Computed properties of PdTa2N3Br3 (Cm)

The starting structure is that of Ta2PdSe6 (C2/m), with Se replaced by equal parts of N and Br in one ordered arrangement.

How was it computed?
VASP relaxed the cell in PBE+D3(BJ), with PBE PAW potentials (N, Br, Pd, Ta_pv), a 520 eV cutoff, Gaussian smearing of 0.02 eV. That geometry also served for the hybrid PBE0@PBE (GPAW) and r2SCAN+rVV10 (VASP).

Computing times, on virtual CPUs of a shared server
Method | k-points | One run
PBE+D3(BJ) (VASP) | 7×7×7 | not given
r2SCAN+rVV10 (VASP) | 7×7×7 | not given
PBE0@PBE (GPAW) | 4×4×4 | 24 min on 8 CPUs
One run is the wall time to compute the 9-atom cell from scratch, at fixed geometry with those k-points, plus any analysis of its bands, orbitals and charges, which differs between methods.

The formation energy's elemental references include the Br2 molecule.

Where are the atoms?
The crystal is monoclinic (Cm). Its primitive cell in extended XYZ format, in Å:
9
Lattice="0 -3.2203 0 -6.0998 1.6102 -0.5776 -2.2304 1.6102 -8.5939" pbc="T T T"
N -6.731 0 -7.709
N -1.899 0 -4.008
N -6.051 0 -5.419
Br -2.105 0 -1.103
Br -3.366 1.61 -6.244
Br -5.058 -1.61 -2.673
Pd -2.225 -1.61 -8.36
Ta -7.117 1.61 -6.496
Ta -1 -1.61 -3.267

Pd has 3 Br at 2.40 to 2.55 and 1 N at 2.01 Å.

What does the calculation predict?
Property | Method and value
Band gap (eV) | PBE+D3(BJ) gives 0.57, PBE0@PBE gives 2.07, r2SCAN+rVV10 gives 0.74
Formation energy (eV/atom) | PBE+D3(BJ) gives −0.524
Volume per atom (Å³) | PBE+D3(BJ) gives 18.30
Harmonic-mean electron mass (m_e) | PBE+D3(BJ) gives 2.393
Harmonic-mean hole mass (m_e) | PBE+D3(BJ) gives 0.69

In PBE+D3(BJ) the gap is indirect; the conduction edge is mainly Pd d and Br p. Local-orbital LDA in the program SIESTA disagrees on the formation energy, giving −0.921 eV/atom.